Relaxed structures: YCuP

The outermost plane of Cu on both faces of a (11-20) film of YCuP was replaced by Co, Ag or Au. The film has 12 atoms in its cell. They relaxed, at the in-plane lattice that an earlier step gave it.

A (11-20) film of YCuP, about 8 Å thick (on the ordered crystal's own axes), relaxed in PBEsol:
12
Lattice="3.8935 0 0 0 6.7431 0 0 0 18.84" pbc="T T F"
Cu 1.947 1.044 6.467
Y 0 3.518 6.611
P 1.947 5.539 6.555
P 1.947 2.281 8.374
Y 0 6.723 8.373
Cu 1.947 4.496 8.564
Cu 1.947 1.124 10.276
Y 0 3.351 10.467
P 1.947 5.653 10.466
Y 0 0.146 12.229
P 1.947 2.168 12.285
Cu 1.947 4.415 12.374

A (11-20) film of YCuP, about 8 Å thick (on the ordered crystal's own axes), relaxed in r2SCAN:
12
Lattice="3.8935 0 0 0 6.7431 0 0 0 18.84" pbc="T T F"
Cu 1.947 1.068 6.406
Y 0 3.514 6.538
P 1.947 5.547 6.525
P 1.947 2.261 8.374
Y 0 6.726 8.353
Cu 1.947 4.485 8.538
Cu 1.947 1.113 10.302
Y 0 3.355 10.487
P 1.947 5.633 10.466
Y 0 0.142 12.302
P 1.947 2.175 12.315
Cu 1.947 4.439 12.434

A (11-20) film of YCuP, about 8 Å thick (on the ordered crystal's own axes), with Co for the outermost Cu, spin-polarized, relaxed in PBEsol:
12
Lattice="3.8935 0 0 0 6.7431 0 0 0 18.9073" pbc="T T F"
P 1.947 5.557 6.534
Y 0 3.384 6.621
Co 1.947 1.043 6.704
Y 0 0.034 8.355
P 1.947 2.301 8.427
Cu 1.947 4.539 8.551
Cu 1.947 1.167 10.357
P 1.947 5.673 10.48
Y 0 3.405 10.552
Co 1.947 4.414 12.203
Y 0 0.012 12.287
P 1.947 2.186 12.373

A (11-20) film of YCuP, about 8 Å thick (on the ordered crystal's own axes), with Co for the outermost Cu, spin-polarized, relaxed in r2SCAN (doubtful):
12
Lattice="3.8935 0 0 0 6.7431 0 0 0 18.9073" pbc="T T F"
Co 1.947 1.085 6.55
Y 0 3.448 6.522
P 1.947 5.567 6.54
P 1.947 2.27 8.396
Y 0 6.731 8.373
Cu 1.947 4.501 8.559
Cu 1.947 1.129 10.348
Y 0 3.359 10.534
P 1.947 5.641 10.512
Y 0 0.076 12.385
P 1.947 2.196 12.367
Co 1.947 4.456 12.358

A (11-20) film of YCuP, about 8 Å thick (on the ordered crystal's own axes), with Ag for the outermost Cu, relaxed in PBEsol:
12
Lattice="3.8935 0 0 0 6.7431 0 0 0 18.9073" pbc="T T F"
Ag 1.947 1.105 6.053
Y 0 3.498 6.635
P 1.947 5.453 6.583
Y 0 0.012 8.325
P 1.947 2.294 8.43
Cu 1.947 4.496 8.618
Cu 1.947 1.125 10.289
P 1.947 5.665 10.477
Y 0 3.383 10.582
Y 0 0.127 12.272
P 1.947 2.081 12.324
Ag 1.947 4.476 12.854

A (11-20) film of YCuP, about 8 Å thick (on the ordered crystal's own axes), with Ag for the outermost Cu, relaxed in r2SCAN:
12
Lattice="3.8935 0 0 0 6.7431 0 0 0 18.9073" pbc="T T F"
Ag 1.947 1.111 5.761
P 1.947 5.454 6.543
Y 0 3.472 6.564
Y 0 0.048 8.24
P 1.947 2.281 8.443
Cu 1.947 4.491 8.587
Cu 1.947 1.12 10.32
P 1.947 5.652 10.464
Y 0 3.42 10.668
Y 0 0.101 12.344
P 1.947 2.083 12.365
Ag 1.947 4.482 13.146

A (11-20) film of YCuP, about 8 Å thick (on the ordered crystal's own axes), with Au for the outermost Cu, relaxed in PBEsol:
12
Lattice="3.8935 0 0 0 6.7431 0 0 0 18.9073" pbc="T T F"
Au 1.947 1.126 6.162
P 1.947 5.44 6.517
Y 0 3.434 6.567
Y 0 0.026 8.299
P 1.947 2.321 8.508
Cu 1.947 4.51 8.559
Cu 1.947 1.138 10.348
P 1.947 5.693 10.399
Y 0 3.398 10.608
Y 0 0.063 12.341
P 1.947 2.069 12.39
Au 1.947 4.498 12.746

A (11-20) film of YCuP, about 8 Å thick (on the ordered crystal's own axes), with Au for the outermost Cu, relaxed in r2SCAN:
12
Lattice="3.8935 0 0 0 6.7431 0 0 0 18.9073" pbc="T T F"
Au 1.947 1.173 5.871
Y 0 3.404 6.447
P 1.947 5.446 6.483
Y 0 0.059 8.213
P 1.947 2.293 8.536
Cu 1.947 4.483 8.517
Cu 1.947 1.112 10.391
P 1.947 5.664 10.371
Y 0 3.431 10.695
P 1.947 2.074 12.424
Y 0 0.033 12.46
Au 1.947 4.544 13.036
